Relaxed structures: Zr2TiCN2

The amount of Mo in Zr2TiCN2 was varied, by putting it in place of one Zr atom (next to 3 C and 3 N) in cells of 24 and 12 atoms. In each cell the atoms and the lattice relaxed.

Mo substituting for Zr (next to 3 C and 3 N) in Zr2TiCN2 (P3m1), 12.5% Mo, relaxed in r2SCAN (VASP):
{"group": "P3m1", "cell": {"a": 6.378, "c": 7.746}, "sites": [["C", "1c", "2/3", "1/3", 0.0132], ["C", "3d", 0.1653, 0.3306, 0.0129], ["Mo", "1a", 0, 0, 0.86], ["N", "1a", 0, 0, 0.3254], ["N", "1b", "1/3", "2/3", 0.6616], ["N", "3d", 0.0003, 0.5002, 0.3289], ["N", "3d", 0.3354, 0.1677, 0.6611], ["Ti", "1b", "1/3", "2/3", 0.1569], ["Ti", "3d", 0.3264, 0.1632, 0.1607], ["Zr", "1c", "2/3", "1/3", 0.4849], ["Zr", "3d", 0.1653, 0.3305, 0.4952], ["Zr", "3d", 0.501, 0.0019, 0.8405]]}

Mo substituting for Zr (next to 3 C and 3 N) in Zr2TiCN2 (P3m1), 12.5% Mo, relaxed in PBEsol (VASP):
{"group": "P3m1", "cell": {"a": 6.326, "c": 7.679}, "sites": [["C", "1c", "2/3", "1/3", 0.014], ["C", "3d", 0.1641, 0.3281, 0.0122], ["Mo", "1a", 0, 0, 0.8584], ["N", "1a", 0, 0, 0.3234], ["N", "1b", "1/3", "2/3", 0.6624], ["N", "3d", 0.0003, 0.5001, 0.326], ["N", "3d", 0.3329, 0.1665, 0.6633], ["Ti", "1b", "1/3", "2/3", 0.1585], ["Ti", "3d", 0.3282, 0.1641, 0.1633], ["Zr", "1c", "2/3", "1/3", 0.4868], ["Zr", "3d", 0.1654, 0.3309, 0.4942], ["Zr", "3d", 0.501, 0.002, 0.8398]]}

Mo substituting for Zr (next to 3 C and 3 N) in Zr2TiCN2 (P3m1), 25% Mo, relaxed in r2SCAN (VASP):
12
Lattice="0 2.7437 1.5841 0 -2.7437 1.5841 15.4009 0 0" pbc="T T T"
C 0.147 0 0
Zr 3.889 0 0
C 7.69 0 0
Zr 11.452 0 0
Ti 1.309 -0.915 1.584
N 5.151 -0.915 1.584
Ti 8.835 -0.915 1.584
N 12.761 -0.915 1.584
N 2.6 0.915 1.584
Mo 6.551 0.915 1.584
N 10.126 0.915 1.584
Zr 14.192 0.915 1.584

Mo substituting for Zr (next to 3 C and 3 N) in Zr2TiCN2 (P3m1), 25% Mo, relaxed in PBEsol (VASP):
12
Lattice="0 2.7211 1.571 0 -2.7211 1.571 15.2687 0 0" pbc="T T T"
C 0.152 0 0
Zr 3.858 0 0
C 7.619 0 0
Zr 11.348 0 0
Ti 1.313 -0.907 1.571
N 5.139 -0.907 1.571
Ti 8.769 -0.907 1.571
N 12.66 -0.907 1.571
N 2.567 0.907 1.571
Mo 6.47 0.907 1.571
N 10.017 0.907 1.571
Zr 14.065 0.907 1.571
